Computed properties of CsKHgO2 (I4mm)

CsKHgO2 was modelled from CsRbHgO2 (I4mm) by replacing Rb by K.

How was it computed?
We optimised the atoms and lattice with plane-wave HSE06 in VASP, keeping the symmetry. For comparison we relaxed it with r2SCAN (VASP) and the machine-learned potential SevenNet-l3i5+D3(BJ).

Computing times, on virtual CPUs of a shared Intel Xeon server
Method | k-points | One run
HSE06 (VASP) | 4×4×4 | not given
r2SCAN (VASP) | 6×6×6 | not given
LAK (VASP) | 6×6×6 | not given
TASK (GPAW) | 6×6×6 | 7.3 min on 4 CPUs
B3LYP (VASP) | 3×3×3 | not given
SevenNet-l3i5+D3(BJ) | n/a | under 1 s on 1 CPU
One run is the wall time to compute the 5-atom cell from scratch, at fixed geometry with those k-points, plus any analysis of its bands, orbitals and charges, which differs between methods. Semilocal runs correct the energies, forces and stresses of HSE06 (VASP) for a coarse k-mesh, and a single run's time leaves them out.

Spin-orbit coupling is left out of the properties listed below, though the crystal holds Hg. The HSE06 k-mesh is coarse, which can put its gap about 0.05 eV off.

Where are the atoms?
Tetragonal, I4mm (No. 107), with a = 4.255 Å, c = 14.396 Å
O 2a (0, 0, 0.4707), 2a (0, 0, 0.1960)
K 2a (0, 0, 0.6636)
Cs 2a (0, 0, 0.0007)
Hg 2a (0, 0, 0.3333)

Cs has 5 O at 2.81 to 3.04 Å; K has 5 O at 2.78 to 3.04 Å.

What does the calculation predict?
Property | Method and value
Band gap (eV) | HSE06 gives 3.46, r2SCAN gives 2.39
Formation energy (eV/atom) | HSE06 gives −0.994, r2SCAN gives −1.137, SevenNet-l3i5+D3(BJ) gives −1.101
Volume per atom (Å³) | HSE06 gives 26.06, r2SCAN gives 25.50, SevenNet-l3i5+D3(BJ) gives 25.48
Bulk modulus (GPa) | SevenNet-l3i5+D3(BJ) gives 25
Harmonic-mean electron mass (m_e) | r2SCAN gives 0.872
Harmonic-mean hole mass (m_e) | r2SCAN gives 1.70

In HSE06 the gap is indirect; the valence edge is mainly O p; the conduction edge is mainly O p and Hg d. TASK in the program GPAW disagrees on the harmonic-mean electron mass, giving 1.208 m_e.

What is known of its stability?
At 0 K, PBEsol in the program Quantum ESPRESSO finds no imaginary vibration at the zone centre.